Relaxed structures from a DFT study of InGaZnO4 (R3m) with Hf on 6.25% of the Ga sites (7.7×10²⁰ cm⁻³); crystal with Ga and Zn in separate layers, periodic array of neutral dopants, at the undoped r2SCAN lattice

They can include metastable forms, forms that only their symmetry keeps from distorting, and reference structures, such as a clean host or a free molecule. Many lattices were held, and may come from another functional.

A doped cell (15 Ga, 1 Hf, 16 In, 64 O and 16 Zn atoms), relaxed in r2SCAN on the undoped crystal's lattice:
112
Lattice="-6.6213 3.8228 8.5883 6.6213 3.8228 8.5883 0 7.6456 -8.5883" pbc="T T T"
O 0.051 7.675 -6.075
O -0.014 3.837 -4.109
O 1.636 6.695 -4.109
O -3.305 9.538 -4.109
O -0.005 9.538 -4.109
O 3.306 9.555 -4.12
O -1.655 6.69 -4.036
In 0.017 7.656 -2.958
O 0.009 5.729 -1.958
O -1.655 8.612 -1.958
O 1.679 8.615 -1.968
Zn -3.314 5.732 0.013
Zn 0.003 5.732 0.013
Zn -1.655 8.605 0.013
Zn 1.663 8.606 -0.002
O 4.966 10.513 0.453
O 0.004 1.903 0.563
O -1.655 4.769 0.551
O 1.66 4.776 0.553
O 3.32 7.646 0.563
O -3.319 7.65 0.551
O 0.008 7.65 0.551
O -4.971 10.521 0.563
O -1.655 10.518 0.553
O 1.66 10.521 0.563
Ga 0.022 1.961 2.531
O -1.655 2.869 2.506
O 1.668 2.879 2.513
Ga -1.655 4.785 2.526
Ga 1.65 4.781 2.523
O -3.308 5.736 2.494
O -0.002 5.736 2.494
O 3.307 5.718 2.513
Ga -3.305 7.643 2.526
Ga -0.005 7.643 2.526
Ga 3.279 7.602 2.531
O 4.966 8.542 2.514
O -4.965 8.601 2.506
O -1.655 8.598 2.494
O 1.654 8.601 2.506
Ga -4.912 10.507 2.531
Ga -1.655 10.507 2.523
Ga 1.602 10.507 2.531
Hf 4.966 10.513 2.509
O -3.294 11.473 2.513
O -0.016 11.473 2.513
O 3.26 11.498 2.514
O -4.956 4.785 4.472
O -1.655 4.777 4.476
O 1.645 4.785 4.472
O 4.966 4.783 4.468
O -3.312 7.647 4.476
O 0.002 7.647 4.476
O 3.325 7.66 4.48
O -1.655 10.501 4.472
O 1.675 10.518 4.48
O 0.004 13.377 4.468
In 1.653 2.868 5.531
In 3.308 5.736 5.531
In -3.311 11.465 5.531
In 0 11.465 5.531
In -1.655 2.869 5.553
In -3.309 5.735 5.553
In -0.002 5.735 5.553
In -4.964 8.6 5.553
In -1.655 8.599 5.553
In 1.653 8.6 5.553
In 4.966 8.581 5.63
In 3.293 11.478 5.63
O -3.316 3.818 6.604
O 0.005 3.818 6.604
O 3.308 3.824 6.575
O -4.973 6.688 6.604
O -1.655 6.69 6.61
O 1.662 6.688 6.604
O 4.966 6.663 6.621
O -3.313 9.564 6.604
O 0.002 9.564 6.604
O 3.301 9.552 6.63
O -1.655 12.421 6.575
O 1.632 12.438 6.621
Zn -6.573 3.85 8.508
Zn 3.263 3.85 8.508
Zn -1.655 12.369 8.508
Zn -3.304 3.825 8.568
Zn -0.007 3.825 8.568
Zn -4.96 6.695 8.568
Zn -1.655 6.69 8.575
Zn 1.65 6.695 8.568
Zn 4.966 6.682 8.586
Zn -3.312 9.55 8.568
Zn 0.001 9.55 8.568
Zn 1.648 12.428 8.586
O -3.313 5.733 9.14
O 0.003 5.733 9.14
O -1.655 8.604 9.14
O 1.65 8.599 9.142
O 3.306 5.726 9.151
O -0.009 11.469 9.151
Ga -3.304 5.738 11.107
Ga -0.006 5.738 11.107
Ga 3.289 5.784 11.12
O -1.655 6.69 11.094
O 1.643 6.701 11.101
Ga -1.655 8.594 11.107
Ga 1.66 8.604 11.111
O 0.004 9.541 11.101
Ga 0.032 11.425 11.12
In -1.655 6.69 14.114
In 1.658 6.691 14.119
In 0.002 9.559 14.119
O 0.002 7.647 15.163
